Relaxed structures: ScCr2Pd9

One point defect at a time was put into ScCr2Pd9: Pd vacancy (site 1 of 4); Cr-on-Pd antisite (site 3 of 4). The perfect cell has 48 atoms. Its lattice was held, and the atoms relaxed.

A neutral Pd vacancy (site 1 of 4) in ScCr2Pd9 (P4/mmm), 48-atom cell, spin-polarized, not the ground state, relaxed in r2SCAN:
{"group": "I4/mmm", "cell": {"a": 7.832, "c": 23.575}, "sites": [["Cr", "16m", 0.2496, 0.2496, 0.3309], ["Pd", "2b", 0, 0, 0.5], ["Pd", "4c", 0, 0.5, 0], ["Pd", "4e", 0, 0, 0.1672], ["Pd", "4e", 0, 0, 0.333], ["Pd", "8g", 0, 0.5, 0.167], ["Pd", "16n", 0, 0.2471, 0.0845], ["Pd", "16n", 0, 0.2502, 0.25], ["Pd", "16n", 0, 0.2506, 0.4153], ["Sc", "8h", 0.2439, 0.2439, 0]]}

A neutral Pd vacancy (site 1 of 4) in ScCr2Pd9 (P4/mmm), 48-atom cell, spin-polarized, not the ground state, relaxed in PBEsol:
{"group": "I4/mmm", "cell": {"a": 7.732, "c": 23.311}, "sites": [["Cr", "16m", 0.2495, 0.2495, 0.169], ["Pd", "2a", 0, 0, 0], ["Pd", "4c", 0, 0.5, 0], ["Pd", "4e", 0, 0, 0.1676], ["Pd", "4e", 0, 0, 0.3322], ["Pd", "8g", 0, 0.5, 0.1678], ["Pd", "16n", 0, 0.2481, 0.4139], ["Pd", "16n", 0, 0.2501, 0.25], ["Pd", "16n", 0, 0.2504, 0.0859], ["Sc", "8h", 0.2428, 0.2428, 0.5]]}

A neutral Cr-on-Pd antisite (site 3 of 4) in ScCr2Pd9 (P4/mmm), 48-atom cell, spin-polarized, not the ground state, relaxed in r2SCAN:
{"group": "I4mm", "cell": {"a": 7.832, "c": 23.575}, "sites": [["Cr", "2a", 0, 0, 0.4179], ["Cr", "8c", 0.2416, 0.2416, 0.9192], ["Cr", "8c", 0.2497, 0.2497, 0.5806], ["Pd", "2a", 0, 0, 0.0829], ["Pd", "2a", 0, 0, 0.2518], ["Pd", "2a", 0, 0, 0.581], ["Pd", "2a", 0, 0, 0.7497], ["Pd", "2a", 0, 0, 0.9171], ["Pd", "4b", 0, 0.5, 0.0822], ["Pd", "4b", 0, 0.5, 0.2503], ["Pd", "4b", 0, 0.5, 0.4174], ["Pd", "8d", 0, 0.2483, 0.4971], ["Pd", "8d", 0, 0.2484, 0.3386], ["Pd", "8d", 0, 0.2498, 0.6644], ["Pd", "8d", 0, 0.2499, 0.1649], ["Pd", "8d", 0, 0.2503, 0.0004], ["Pd", "8d", 0, 0.2504, 0.8349], ["Sc", "8c", 0.2495, 0.2495, 0.25]]}

A neutral Cr-on-Pd antisite (site 3 of 4) in ScCr2Pd9 (P4/mmm), 48-atom cell, spin-polarized, not the ground state, relaxed in PBEsol:
{"group": "I4mm", "cell": {"a": 7.732, "c": 23.311}, "sites": [["Cr", "2a", 0, 0, 0.4183], ["Cr", "8c", 0.2431, 0.2431, 0.9192], ["Cr", "8c", 0.2496, 0.2496, 0.5808], ["Pd", "2a", 0, 0, 0.0822], ["Pd", "2a", 0, 0, 0.2517], ["Pd", "2a", 0, 0, 0.5805], ["Pd", "2a", 0, 0, 0.7499], ["Pd", "2a", 0, 0, 0.9179], ["Pd", "4b", 0, 0.5, 0.0814], ["Pd", "4b", 0, 0.5, 0.2504], ["Pd", "4b", 0, 0.5, 0.4181], ["Pd", "8d", 0, 0.2479, 0.497], ["Pd", "8d", 0, 0.2479, 0.3397], ["Pd", "8d", 0, 0.2497, 0.6632], ["Pd", "8d", 0, 0.25, 0.1636], ["Pd", "8d", 0, 0.2503, 0.0003], ["Pd", "8d", 0, 0.2506, 0.8362], ["Sc", "8c", 0.2496, 0.2496, 0.2498]]}
